Relaxed structures: PtNiGe2

Biaxial strain was applied to PtNiGe2 in the (001) plane. Positive strain is tensile. Indices refer to the conventional cell of the ordered crystal (Pmc21). The atoms and the rest of the lattice relaxed, so that the only stress is the imposed one.

PtNiGe2 (Pmc21), -0.8% biaxial strain in the (001) plane, relaxed in PBE (GPAW):
{"group": "Pmc2_1", "cell": {"a": 3.577, "b": 6.019, "c": 5.634}, "sites": [["Ge", "2a", 0, 0.3578, 0.1893], ["Ge", "2b", 0.5, 0.1832, 0.8163], ["Ni", "2b", 0.5, 0.4471, 0.495], ["Pt", "2a", 0, 0.0679, 0.4993]]}

PtNiGe2 (Pmc21), -1.6% biaxial strain in the (001) plane, relaxed in PBE (GPAW):
{"group": "Pmc2_1", "cell": {"a": 3.548, "b": 5.97, "c": 5.69}, "sites": [["Ge", "2a", 0, 0.3567, 0.1887], ["Ge", "2b", 0.5, 0.1838, 0.8163], ["Ni", "2b", 0.5, 0.4461, 0.4947], ["Pt", "2a", 0, 0.0687, 0.5003]]}

PtNiGe2 (Pmc21), -2.4% biaxial strain in the (001) plane, other dimensions held, relaxed in PBE (GPAW):
{"group": "Pmc2_1", "cell": {"a": 3.519, "b": 5.922, "c": 5.583}, "sites": [["Ge", "2a", 0, 0.3582, 0.1867], ["Ge", "2b", 0.5, 0.1848, 0.8191], ["Ni", "2b", 0.5, 0.444, 0.4925], ["Pt", "2a", 0, 0.0692, 0.5017]]}
